Relaxed structures: PbSn4Se5

Films of PbSn4Se5 with (110) faces were cut to different thicknesses. Each has the bulk's composition, and bare surfaces. Indices refer to the conventional cell of the ordered crystal (I4/mmm). On the cubic axes of the simpler crystal in which Sn and Pb aren't told apart, (110) is of the type {100}. The in-plane lattice was held at the bulk's, and all atoms relaxed.

PbSn4Se5 (I4/mmm), relaxed in r2SCAN (VASP):
{"group": "I4/mmm", "cell": {"a": 4.278, "c": 30.259}, "sites": [["Pb", "2a", 0, 0, 0], ["Se", "2b", 0, 0, 0.5], ["Se", "4e", 0, 0, 0.1021], ["Se", "4e", 0, 0, 0.3005], ["Sn", "4e", 0, 0, 0.2001], ["Sn", "4e", 0, 0, 0.3991]]}

PbSn4Se5 (I4/mmm), relaxed in LDA (CP2K):
{"group": "I4/mmm", "cell": {"a": 4.183, "c": 29.597}, "sites": [["Pb", "2a", 0, 0, 0], ["Se", "2b", 0, 0, 0.5], ["Se", "4e", 0, 0, 0.1015], ["Se", "4e", 0, 0, 0.3002], ["Sn", "4e", 0, 0, 0.2005], ["Sn", "4e", 0, 0, 0.3998]]}

The (110) surface of PbSn4Se5 (I4/mmm), 6.0 Å film, relaxed in r2SCAN (VASP):
20
Lattice="6.0506 0 0 -3.0253 15.1314 0 0 0 15.9887" pbc="T T F"
Se 0 0 6.603
Pb 3.025 0 6.565
Sn 0 3.026 6.622
Sn 3.025 6.072 6.604
Sn 0 9.06 6.604
Sn 3.025 12.105 6.622
Se 3.025 3.065 6.661
Se 0 6.053 6.679
Se 3.025 9.078 6.679
Se 0 12.067 6.661
Se 0 3.065 9.328
Se 3.025 6.053 9.31
Se 0 9.078 9.31
Se 3.025 12.067 9.328
Pb 0 0 9.423
Se 3.025 0 9.386
Sn 3.025 3.026 9.367
Sn 0 6.072 9.385
Sn 3.025 9.06 9.385
Sn 0 12.105 9.367

The (110) surface of PbSn4Se5 (I4/mmm), 6.0 Å film, relaxed in LDA (CP2K):
20
Lattice="5.9159 0 0 -2.958 14.7992 0 0 0 15.9887" pbc="T T F"
Se 0 0 6.563
Se 2.958 2.99 6.61
Se 0 5.918 6.615
Se 2.958 8.881 6.615
Se 0 11.81 6.61
Pb 2.958 0 6.655
Sn 0 2.956 6.682
Sn 2.958 5.934 6.676
Sn 0 8.866 6.676
Sn 2.958 11.844 6.682
Pb 0 0 9.334
Sn 2.958 2.956 9.307
Sn 0 5.934 9.312
Sn 2.958 8.866 9.312
Sn 0 11.844 9.307
Se 2.958 0 9.426
Se 0 2.99 9.379
Se 2.958 5.918 9.373
Se 0 8.881 9.373
Se 2.958 11.81 9.379

The (110) surface of PbSn4Se5 (I4/mmm), 9.0 Å film, relaxed in r2SCAN (VASP):
30
Lattice="6.0506 0 0 -3.0253 15.1314 0 0 0 18.9774" pbc="T T F"
Se 0 0 6.479
Pb 3.025 0 6.509
Sn 0 3.063 6.591
Se 3.025 3.085 6.554
Se 0 6.037 6.564
Sn 3.025 6.037 6.589
Sn 0 9.094 6.589
Se 3.025 9.095 6.564
Se 0 12.046 6.554
Sn 3.025 12.069 6.591
Pb 0 0 9.489
Se 3.025 0 9.489
Sn 3.025 3.022 9.489
Se 0 3.069 9.489
Se 3.025 6.041 9.489
Sn 0 6.068 9.489
Se 0 9.09 9.489
Sn 3.025 9.063 9.489
Sn 0 12.109 9.489
Se 3.025 12.062 9.489
Sn 0 3.063 12.386
Se 3.025 3.085 12.423
Se 0 6.037 12.413
Sn 3.025 6.037 12.389
Sn 0 9.094 12.389
Se 3.025 9.095 12.413
Se 0 12.046 12.423
Sn 3.025 12.069 12.386
Se 0 0 12.498
Pb 3.025 0 12.468

The (110) surface of PbSn4Se5 (I4/mmm), 9.0 Å film, relaxed in LDA (CP2K):
30
Lattice="5.9159 0 0 -2.958 14.7992 0 0 0 18.9774" pbc="T T F"
Se 0 0 6.537
Pb 2.958 0 6.587
Sn 0 2.973 6.638
Se 2.958 2.999 6.601
Se 0 5.919 6.603
Sn 2.958 5.926 6.631
Sn 0 8.874 6.631
Se 2.958 8.88 6.603
Se 0 11.8 6.601
Sn 2.958 11.826 6.638
Pb 0 0 9.489
Se 2.958 0 9.489
Se 0 2.993 9.489
Sn 2.958 2.958 9.489
Sn 0 5.936 9.489
Se 2.958 5.915 9.489
Se 0 8.884 9.489
Sn 2.958 8.863 9.489
Sn 0 11.841 9.489
Se 2.958 11.807 9.489
Sn 0 2.973 12.339
Sn 2.958 5.926 12.346
Sn 0 8.874 12.346
Sn 2.958 11.826 12.339
Se 0 0 12.441
Pb 2.958 0 12.39
Se 2.958 2.999 12.377
Se 0 5.919 12.374
Se 2.958 8.88 12.374
Se 0 11.8 12.377

The (110) surface of PbSn4Se5 (I4/mmm), 12.0 Å film, relaxed in r2SCAN (VASP):
40
Lattice="6.0506 0 0 -3.0253 15.1314 0 0 0 21.9661" pbc="T T F"
Se 0 0 6.406
Pb 3.025 0 6.433
Sn 0 3.005 6.476
Se 3.025 3.059 6.478
Se 0 6.056 6.485
Sn 3.025 6.077 6.457
Sn 0 9.054 6.457
Se 3.025 9.075 6.485
Se 0 12.072 6.478
Sn 3.025 12.126 6.476
Sn 3.025 3.046 9.222
Se 0 3.065 9.217
Sn 0 6.067 9.225
Se 3.025 6.052 9.2
Se 0 9.079 9.2
Sn 3.025 9.064 9.225
Sn 0 12.085 9.222
Se 3.025 12.067 9.217
Pb 0 0 9.316
Se 3.025 0 9.305
Pb 3.025 0 12.65
Se 0 0 12.661
Sn 0 3.046 12.744
Se 3.025 3.065 12.749
Sn 3.025 6.067 12.741
Sn 0 9.064 12.741
Se 0 12.067 12.749
Sn 3.025 12.085 12.744
Se 0 6.052 12.766
Se 3.025 9.079 12.766
Pb 0 0 15.533
Sn 3.025 3.005 15.49
Se 0 3.059 15.488
Sn 0 6.077 15.509
Se 3.025 6.056 15.481
Se 0 9.075 15.481
Sn 3.025 9.054 15.509
Sn 0 12.126 15.49
Se 3.025 12.072 15.488
Se 3.025 0 15.56

The (110) surface of PbSn4Se5 (I4/mmm), 12.0 Å film, relaxed in LDA (CP2K):
40
Lattice="5.9159 0 0 -2.958 14.7992 0 0 0 21.9661" pbc="T T F"
Se 0 0 6.51
Pb 2.958 0 6.605
Se 2.958 2.991 6.586
Se 0 5.92 6.59
Se 2.958 8.879 6.59
Se 0 11.809 6.586
Sn 0 2.952 6.665
Sn 2.958 5.936 6.661
Sn 0 8.863 6.661
Sn 2.958 11.847 6.665
Sn 2.958 2.962 9.347
Sn 0 11.837 9.347
Pb 0 0 9.367
Se 2.958 0 9.431
Se 0 2.989 9.419
Sn 0 5.932 9.351
Se 2.958 5.918 9.416
Se 0 8.881 9.416
Sn 2.958 8.868 9.351
Se 2.958 11.81 9.419
Se 0 0 12.535
Se 2.958 2.989 12.547
Se 0 5.918 12.55
Se 2.958 8.881 12.55
Se 0 11.81 12.547
Pb 2.958 0 12.599
Sn 0 2.962 12.619
Sn 2.958 5.932 12.615
Sn 0 8.868 12.615
Sn 2.958 11.837 12.619
Sn 2.958 2.952 15.301
Sn 0 5.936 15.305
Sn 2.958 8.863 15.305
Sn 0 11.847 15.301
Pb 0 0 15.361
Se 0 2.991 15.38
Se 2.958 5.92 15.376
Se 0 8.879 15.376
Se 2.958 11.809 15.38
Se 2.958 0 15.456
